Crystal record: FeCo5Ge3 (P63/mcm)

The starting structure is a calculated one from the Alexandria database (agm005970224).

The geometry is from PBEsol (GPAW, 650 eV cutoff) under symmetry constraints. Single-point runs followed with r2SCAN (VASP) and EV93 (VASP). Values from the machine-learned potential PET-OMat-S follow a separate relaxation.

Computing times, on virtual CPUs of a shared Intel Xeon server
Method | k-points | One run
PBEsol (GPAW) | 6×6×7 | 6.1 min on 8 CPUs
EV93 (VASP) | 6×6×7 | not given
r2SCAN (VASP) | 6×6×7 | not given
PET-OMat-S | n/a | under 1 s on 1 CPU
PBEsol+DMFT (w2dynamics) | 8×6×6 | not given
One run is the wall time to compute the 18-atom cell from scratch, at fixed geometry with those k-points, plus any analysis of its bands, orbitals and charges, which differs between methods. DMFT's k-points and times are for primitive cells, which can have fewer atoms, and one run covers its bands and all the iterations of its loop.

EV93 is Engel and Vosko's GGA, whose exchange was fitted to atoms' potentials and not to energies. The density of states is a broadened average over interpolated bands, and can be 20% or more from the value at the Fermi level itself. The spins were started parallel, and another order may lie lower.

Property | Method and value
Formation energy (eV/atom) | PBEsol gives −0.167, PET-OMat-S gives −0.115
Spin moment per atom (μB) | PBEsol gives 0.50, r2SCAN gives 0.78, EV93 gives 0.55
Volume per atom (Å³) | PBEsol gives 11.37, PET-OMat-S gives 11.81
Bulk modulus (GPa) | PET-OMat-S gives 177
Density of states within 0.4 eV of E_F (states/eV per atom) | PBEsol gives 1.04, r2SCAN gives 0.81, EV93 gives 0.94

It has no band gap in PBEsol, and the states at the Fermi level are mainly Co d. r2SCAN-L in the program VASP has no result, as it failed a test of convergence. Dynamical mean-field theory (PBEsol+DMFT in w2dynamics; U = 7.3 eV and J = 0.88 eV on Co d; U = 6.6 eV and J = 0.82 eV on Fe d) describes the paramagnet at 600 K. Such results depend on U and J. The paramagnet is a metal whose quasiparticles are damped, so its mass enhancement is rough. It has a mass enhancement of 2.0 and unscreened d moments of up to 2.3 μB.

At 0 K, PET-OMat-S finds no imaginary vibration in a supercell of 36 atoms.

The crystal is hexagonal, P63/mcm (No. 193), with a = 6.898 Å, c = 4.966 Å. Its sites are Fe 2b (0, 0, 0); Co 4d (1/3, 2/3, 0), 6g (0, 0.3174, 1/4); Ge 6g (0, 0.6485, 1/4).